Sc4P2SeS (C2/c)

Sc4P2SeS was derived from Sc2AsSe (Pmmn) by replacing As by P, then replacing 50% of the Se by S in an ordered pattern.

We optimised the atoms and lattice with plane-wave r2SCAN in our DFT code, keeping the symmetry. For comparison we relaxed it with the hybrid HSE06 (our DFT code), PBEsol (our DFT code) and the machine-learned potential PET-OMAD-S.

Computing times, on virtual CPUs of a shared AMD EPYC server
Method | k-points | One run
r2SCAN (our DFT code) | 6×6×6 | 1.7 min on 2 CPUs
r2SCAN (GPAW) | 6×6×6 | not given
PBEsol (our DFT code) | 6×6×6 | 1.9 min on 1 CPU
r2SCAN+rVV10 (our DFT code) | 6×6×6 | 1.9 min on 2 CPUs
HSEsol (our DFT code) | 6×6×6 | 2.5 min on 12 CPUs
HSE06 (our DFT code) | 6×6×6 | 95 s on 16 CPUs
PET-OMAD-S | n/a | under 1 s on 1 CPU
One run is the wall time to compute the 16-atom cell from scratch, at fixed geometry with those k-points, plus any analysis of its bands, orbitals and charges, which differs between methods.

The formation energy's elemental references include orthorhombic P and the S8 molecule. HSE06 tends to make a metal's bands too wide and its moments too large, so a GGA is often nearer to measurement. The density of states is a broadened average over interpolated bands, and can be 20% or more from the value at the Fermi level itself.

data_Sc4P2SeS
_symmetry_space_group_name_H-M 'C2/c'
_symmetry_Int_Tables_number 15
_cell_length_a 7.522
_cell_length_b 15.173
_cell_length_c 6.505
_cell_angle_alpha 90
_cell_angle_beta 125.26
_cell_angle_gamma 90
loop_
_atom_site_label
_atom_site_fract_x
_atom_site_fract_y
_atom_site_fract_z
Sc1 0.2458 0.3068 0.2505
Sc2 0.2609 0.0717 0.2621
P1 0 0.6889 0.25
P2 0 0.1861 0.25
S1 0 0.4397 0.25
Se1 0 0.0601 0.75

Property | Method and value
Formation energy (eV/atom) | r2SCAN gives −1.923, HSE06 gives −1.879, PBEsol gives −1.771, PET-OMAD-S gives −1.779
Volume per atom (Å³) | r2SCAN gives 18.95, HSE06 gives 18.76, PBEsol gives 18.25, PET-OMAD-S gives 18.22
Bulk modulus (GPa) | PET-OMAD-S gives 95
Density of states within 0.4 eV of E_F (states/eV per atom) | r2SCAN gives 0.37, HSE06 gives 0.29, PBEsol gives 0.36

It has no band gap in r2SCAN, and the states at the Fermi level are mainly Sc d. It has none in HSEsol or HSE06 either.

At 0 K, PET-OMAD-S finds no imaginary vibration at the zone centre.